Relaxed structures: La2Rh2In

In La2Rh2In, one La atom in 12 was replaced by Y or Ce. All runs used one cell of 30 atoms, in which the atoms and the lattice relaxed.

La2Rh2In (P4/mbm), relaxed in r2SCAN:
{"group": "P4/mbm", "cell": {"a": 7.699, "c": 3.949}, "sites": [["In", "2b", 0, 0, 0.5], ["La", "4g", 0.1698, 0.6698, 0], ["Rh", "4h", 0.1368, 0.3632, 0.5]]}

La2Rh2In (P4/mbm), relaxed in PBEsol:
{"group": "P4/mbm", "cell": {"a": 7.599, "c": 3.903}, "sites": [["In", "2b", 0, 0, 0.5], ["La", "4g", 0.1688, 0.6688, 0], ["Rh", "4h", 0.1361, 0.3639, 0.5]]}

La2Rh2In (P4/mbm), relaxed in HSE06:
{"group": "P4/mbm", "cell": {"a": 7.707, "c": 3.925}, "sites": [["In", "2b", 0, 0, 0.5], ["La", "4g", 0.1682, 0.6682, 0], ["Rh", "4h", 0.1386, 0.3614, 0.5]]}

Y substituting for La in La2Rh2In (P4/mbm), 1 in 12, relaxed in r2SCAN:
{"group": "Amm2", "cell": {"a": 11.799, "b": 10.832, "c": 10.899}, "sites": [["In", "4e", 0.5, 0.2496, 0.7495], ["In", "8f", 0.1633, 0.2465, 0.7489], ["La", "2a", 0, 0, 0.3328], ["La", "4c", 0.3311, 0, 0.6692], ["La", "4c", 0.332, 0, 0.3289], ["La", "4d", 0, 0.1688, 0.9998], ["La", "8f", 0.3326, 0.1704, 0.9996], ["Rh", "2b", 0.5, 0, 0.1353], ["Rh", "2b", 0.5, 0, 0.8624], ["Rh", "4c", 0.1663, 0, 0.8638], ["Rh", "4c", 0.1671, 0, 0.1384], ["Rh", "4e", 0.5, 0.1369, 0.4991], ["Rh", "8f", 0.1622, 0.1353, 0.5022], ["Y", "2a", 0, 0, 0.6699]]}

Y substituting for La in La2Rh2In (P4/mbm), 1 in 12, relaxed in PBEsol:
{"group": "Amm2", "cell": {"a": 11.665, "b": 10.693, "c": 10.757}, "sites": [["In", "4e", 0.5, 0.2497, 0.7496], ["In", "8f", 0.1636, 0.2469, 0.7492], ["La", "2a", 0, 0, 0.3331], ["La", "4c", 0.3313, 0, 0.6684], ["La", "4c", 0.3322, 0, 0.3301], ["La", "4d", 0, 0.168, 0], ["La", "8f", 0.3326, 0.1695, 0.9996], ["Rh", "2b", 0.5, 0, 0.1344], ["Rh", "2b", 0.5, 0, 0.8631], ["Rh", "4c", 0.1667, 0, 0.8651], ["Rh", "4c", 0.167, 0, 0.1374], ["Rh", "4e", 0.5, 0.1361, 0.4995], ["Rh", "8f", 0.1627, 0.135, 0.5012], ["Y", "2a", 0, 0, 0.6693]]}

Y substituting for La in La2Rh2In (P4/mbm), 1 in 12, relaxed in HSE06:
{"group": "Amm2", "cell": {"a": 11.734, "b": 10.849, "c": 10.898}, "sites": [["In", "4e", 0.5, 0.2495, 0.7496], ["In", "8f", 0.164, 0.2471, 0.749], ["La", "2a", 0, 0, 0.3344], ["La", "4c", 0.3312, 0, 0.6679], ["La", "4c", 0.3327, 0, 0.3307], ["La", "4d", 0, 0.1673, 0.9998], ["La", "8f", 0.3326, 0.1688, 0.9997], ["Rh", "2b", 0.5, 0, 0.1369], ["Rh", "2b", 0.5, 0, 0.8606], ["Rh", "4c", 0.1656, 0, 0.861], ["Rh", "4c", 0.1671, 0, 0.1404], ["Rh", "4e", 0.5, 0.1391, 0.4996], ["Rh", "8f", 0.162, 0.1369, 0.5018], ["Y", "2a", 0, 0, 0.6683]]}

Ce substituting for La in La2Rh2In (P4/mbm), 1 in 12, relaxed in r2SCAN:
{"group": "Amm2", "cell": {"a": 11.756, "b": 10.937, "c": 10.864}, "sites": [["Ce", "2a", 0, 0, 0.6707], ["In", "4e", 0.5, 0.2497, 0.7499], ["In", "8f", 0.1654, 0.25, 0.7499], ["La", "2a", 0, 0, 0.3303], ["La", "4c", 0.3326, 0, 0.3303], ["La", "4c", 0.3336, 0, 0.669], ["La", "4d", 0, 0.17, 0.0003], ["La", "8f", 0.3326, 0.1697, 0.0006], ["Rh", "2b", 0.5, 0, 0.1384], ["Rh", "2b", 0.5, 0, 0.8656], ["Rh", "4c", 0.1519, 0, 0.8495], ["Rh", "4c", 0.1687, 0, 0.1337], ["Rh", "4e", 0.5, 0.138, 0.4991], ["Rh", "8f", 0.1593, 0.1332, 0.5075]]}

Ce substituting for La in La2Rh2In (P4/mbm), 1 in 12, relaxed in PBEsol:
{"group": "Amm2", "cell": {"a": 11.635, "b": 10.793, "c": 10.714}, "sites": [["Ce", "2a", 0, 0, 0.668], ["In", "4e", 0.5, 0.2498, 0.7501], ["In", "8f", 0.1655, 0.2498, 0.2503], ["La", "2a", 0, 0, 0.3298], ["La", "4c", 0.3324, 0, 0.3318], ["La", "4c", 0.3334, 0, 0.6689], ["La", "4d", 0, 0.1688, 0.0002], ["La", "8f", 0.3328, 0.1689, 0.0006], ["Rh", "2b", 0.5, 0, 0.1383], ["Rh", "2b", 0.5, 0, 0.8665], ["Rh", "4c", 0.1532, 0, 0.8522], ["Rh", "4c", 0.169, 0, 0.1315], ["Rh", "4e", 0.5, 0.1366, 0.4994], ["Rh", "8f", 0.1593, 0.1331, 0.5064]]}

Ce substituting for La in La2Rh2In (P4/mbm), 1 in 12, relaxed in HSE06:
{"group": "Amm2", "cell": {"a": 11.69, "b": 10.954, "c": 10.874}, "sites": [["Ce", "2a", 0, 0, 0.6726], ["In", "4e", 0.5, 0.2493, 0.7494], ["In", "8f", 0.1667, 0.2495, 0.2503], ["La", "2a", 0, 0, 0.3325], ["La", "4c", 0.3329, 0, 0.3307], ["La", "4c", 0.3339, 0, 0.667], ["La", "4d", 0, 0.1699, 0.0012], ["La", "8f", 0.3327, 0.1689, 0.0006], ["Rh", "2b", 0.5, 0, 0.1384], ["Rh", "2b", 0.5, 0, 0.8645], ["Rh", "4c", 0.147, 0, 0.8451], ["Rh", "4c", 0.1678, 0, 0.1354], ["Rh", "4e", 0.5, 0.139, 0.4986], ["Rh", "8f", 0.1572, 0.1336, 0.5083]]}
